Crystal record: Sn2Bi2Se5 (Cm)

This crystal was modelled from Sn2Sb2Se5 (Cm; itself made from Ge2Sb2Te5 by substitution) by replacing Sb by Bi.

Method
Structure relaxed by r2SCAN in the program VASP. Also run on that structure: the hybrid HSE06 (VASP). Relaxed separately: the machine-learned potential PET-OMat-S and AM05 (VASP).

Computing times, on virtual CPUs of a shared server
Method | k-points | One run
r2SCAN (VASP) | 5×5×4 | not given
r2SCAN (GPAW) | 5×5×4 | 20 min on 8 CPUs
AM05 (VASP) | 5×5×4 | not given
SCAN (VASP) | 5×5×4 | not given
HSE06 (VASP) | 3×3×2 | not given
PET-OMat-S | n/a | under 1 s on 1 CPU
One run is the wall time to compute the 9-atom cell from scratch, at fixed geometry with those k-points, plus any analysis of its bands, orbitals and charges, which differs between methods.

Spin-orbit coupling is left out of the properties listed below, though the crystal holds Bi.

Structure
The crystal is monoclinic (Cm). Its primitive cell in JSON:
{"lattice_angstrom": [[6.7745, -2.9678, -0.0636], [6.7745, 2.9678, -0.0636], [-6.8016, 0.0, 6.7883]], "species": ["Se", "Se", "Se", "Se", "Se", "Sn", "Sn", "Bi", "Bi"], "fractional": [[0.3873, 0.3873, 0.5796], [0.2008, 0.2008, 0.7897], [0.0068, 0.0068, 0.9971], [0.8065, 0.8065, 0.2164], [0.6088, 0.6088, 0.3929], [0.494, 0.494, 0.0058], [0.2847, 0.2847, 0.1943], [0.1042, 0.1042, 0.4244], [0.907, 0.907, 0.5998]]}

Sn has 6 Se at 2.75 to 3.31 Å; Bi has 6 Se at 2.73 to 3.30 Å.

Stability
At 0 K, PET-OMat-S finds no imaginary vibration in a supercell of 36 atoms.

Properties
Band gap (eV): r2SCAN gives 0.03, HSE06 gives 0.14, AM05 gives 0.00
Formation energy (eV/atom): r2SCAN gives −0.385, PET-OMat-S gives −0.376, AM05 gives −0.376
Volume per atom (Å³): r2SCAN gives 30.04, PET-OMat-S gives 30.53, AM05 gives 29.04
Bulk modulus (GPa): PET-OMat-S gives 31